Relaxed structures: ScCuMn2S4

In ScCuMn2S4, every Mn atom was replaced by Fe or Co. Each began in the structure of ScCuMn2S4, and the atoms and the lattice relaxed within its symmetry.

ScCuMn2S4 (P4/mmm), spin-polarized, unstable to distortion according to a learned potential, relaxed in SCAN (VASP) (doubtful):
{"group": "P4/mmm", "cell": {"a": 4.607, "c": 6.757}, "sites": [["Cu", "1d", 0.5, 0.5, 0.5], ["Mn", "2g", 0, 0, 0.2218], ["S", "4i", 0, 0.5, 0.2454], ["Sc", "1c", 0.5, 0.5, 0]]}

ScCuCo2S4 (P4/mmm), spin-polarized, unstable to distortion according to a learned potential, relaxed in SCAN (VASP) (doubtful):
{"group": "P4/mmm", "cell": {"a": 4.387, "c": 6.621}, "sites": [["Co", "2g", 0, 0, 0.1681], ["Cu", "1d", 0.5, 0.5, 0.5], ["S", "4i", 0, 0.5, 0.2514], ["Sc", "1c", 0.5, 0.5, 0]]}

ScCuFe2S4 (P4/mmm), held on the lattice of ScCuMn2S4, spin-polarized, relaxed in PBE (VASP):
{"group": "P4/mmm", "cell": {"a": 4.386, "c": 6.708}, "sites": [["Cu", "1d", 0.5, 0.5, 0.5], ["Fe", "2g", 0, 0, 0.1626], ["S", "4i", 0, 0.5, 0.2538], ["Sc", "1c", 0.5, 0.5, 0]]}
